Computed properties of NbWRuC3 (Cm)

NbWRuC3 was built from NbWMoC3 (Cm; itself made from WC by substitution) by replacing Mo by Ru.

Method
The geometry is from r2SCAN (500 eV cutoff) under symmetry constraints. Values from PBEsol follow a separate relaxation.

Computing times, on virtual CPUs of a shared AMD EPYC server
Method | k-points | One run
r2SCAN | 14×14×7 | 3 min on 1 CPU
PBEsol | 14×14×7 | 1.9 min on 1 CPU
r2SCAN+SOC | 14×14×7 | 3.5 min on 2 CPUs
HSE06 | 11×11×6 | 2.1 min on 4 CPUs
HSEsol | 11×11×6 | 2.1 min on 4 CPUs
One run is the wall time to compute the 6-atom cell from scratch, at fixed geometry with those k-points, plus any analysis of its bands, orbitals and charges, which differs between methods.

The formation energy's elemental references include diamond-cubic C. The plasma energy is the unscreened one, from the bands' slopes on the Fermi surface, which was sampled on a fine grid of its own, and not on the k-mesh. It is not the plasmon's energy, which is shifted by transitions between bands. Among metals that have been measured, Drude fits to optical data mostly come within 10% of such values for simple and noble metals. They are up to about 40% lower for transition metals and their compounds, and lower still for strongly correlated ones. The mean over directions is a root mean square. Spin-orbit coupling can matter with W: in tests on metals with 5d elements, it lowered the plasma energy by 5% typically and 17% at most. The resistivity is only the part that phonons cause in a perfect, ordered crystal, by the Boltzmann equation with harmonic phonons and no thermal expansion. In tests, half of 74 compounds measured 1.1 to 2 times r2SCAN's value, or 1.2 to 2.1 times PBEsol's, in part from their defects. A quarter measured more, carbides often several times as much, and a few about a third less than was computed. Spin-orbit coupling is left out, and can matter with W: in tests with Ta, W, Re, Ir and Pt, leaving it out put the resistivity 4 to 36% low. The mean over directions is the inverse of the mean conductivity, and is near a polycrystal's value.

Structure
The crystal is monoclinic (Cm). Its primitive cell in POSCAR format:
NbWRuC3
1.0
3.7895 -1.4636 -0.0258
3.7895 1.4636 -0.0258
-1.2709 0 5.6906
C Nb Ru W
3 1 1 1
Direct
0.2747 0.2747 0.9438
0.608 0.608 0.2679
0.9511 0.9511 0.6194
0.3336 0.3336 0.3352
0.6666 0.6666 0.6705
0.9993 0.9993 0.9965

Properties
Formation energy (eV/atom): r2SCAN gives −0.063, PBEsol gives −0.059
Volume per atom (Å³): r2SCAN gives 10.50, PBEsol gives 10.32
Resistivity from phonons at 300 K (mean over directions), in μΩ cm: r2SCAN gives 45.0, PBEsol gives 35.4
Drude plasma energy (mean over directions), in eV: r2SCAN gives 3.02, PBEsol gives 3.09

It has no band gap in r2SCAN, and the states at the Fermi level are mainly Ru d and W d. It has none in HSE06 or HSEsol either.

Stability
At 0 K, r2SCAN finds no imaginary vibration in a supercell of 300 atoms.